Relaxed structures: ZnSnSb2

In ZnSnSb2, every Sn atom was replaced by Si or Ge. Each began in the structure of ZnSnSb2, and the atoms and the lattice relaxed within its symmetry.

ZnGeSb2 (I-42d), held on the lattice of ZnSnSb2, relaxed in PBE (VASP):
{"group": "I-42d", "cell": {"a": 6.387, "c": 12.837}, "sites": [["Ge", "4b", 0, 0, 0.5], ["Sb", "8d", 0.2476, 0.25, 0.125], ["Zn", "4a", 0, 0, 0]]}
